Computed properties of MoAg2Co (Cmcm)

This crystal was modelled from MoIr2Co (Cmcm) by replacing Ir by Ag.

How was it computed?
The geometry is from PBEsol (VASP, 450 eV cutoff) under symmetry constraints. Single-point runs followed with r2SCAN (VASP). Values from the machine-learned potential MACE-MPA-0 follow a separate relaxation.

Computing times, on virtual CPUs of a shared Intel Xeon server
Method | k-points | One run
PBEsol (VASP) | 8×8×9 | not given
r2SCAN (VASP) | 8×8×9 | not given
MACE-MPA-0 | n/a | under 1 s on 1 CPU
PBEsol+DMFT (w2dynamics) | 8×8×8 | 12 min on 8 CPUs
One run is the wall time to compute the 8-atom cell from scratch, at fixed geometry with those k-points, plus any analysis of its bands, orbitals and charges, which differs between methods. DMFT's k-points and times are for primitive cells, which can have fewer atoms, and one run covers its bands and all the iterations of its loop.

A machine-learned potential finds that this structure, once disturbed, distorts and gains at least 123 meV per atom. The properties listed below are for a state with no moment on Co. The density of states is a broadened average over interpolated bands, and can be 20% or more from the value at the Fermi level itself.

Where are the atoms?
The crystal is orthorhombic (Cmcm). Its primitive cell in fractional coordinates:
a, b, c = 5.931, 5.931, 4.31 Å; α, β, γ = 90°, 90°, 128.69°
Co 0.3081 0.6919 0.75
Co 0.6919 0.3081 0.25
Mo 0.8025 0.1975 0.75
Mo 0.1975 0.8025 0.25
Ag 0.8208 0.6778 0.75
Ag 0.1792 0.3222 0.25
Ag 0.6778 0.8208 0.25
Ag 0.3222 0.1792 0.75

What does the calculation predict?
Property | PBEsol | MACE-MPA-0 | r2SCAN
Formation energy (eV/atom) | 0.534 | 0.514 | n/a
Volume per atom (Å³) | 14.79 | 15.64 | n/a
Density of states at E_F (states/eV per atom) | 1.12 | n/a | 0.98

It has no band gap in PBEsol, and the states at the Fermi level are mainly Mo d and Co d. Dynamical mean-field theory (PBEsol+DMFT in w2dynamics; U = 7.3 eV and J = 0.88 eV on Co d; U = 3.2 eV and J = 0.53 eV on Mo d) describes the paramagnet at 600 K. Such results depend on U and J. The paramagnet is a Fermi liquid. It has a mass enhancement of 1.4 and no large unscreened d moment.

What is known of its stability?
At 0 K, MACE-MPA-0 finds it unstable, with imaginary vibration at the zone centre (down to 58i cm⁻¹). In PBEsol it is unstable against its elements.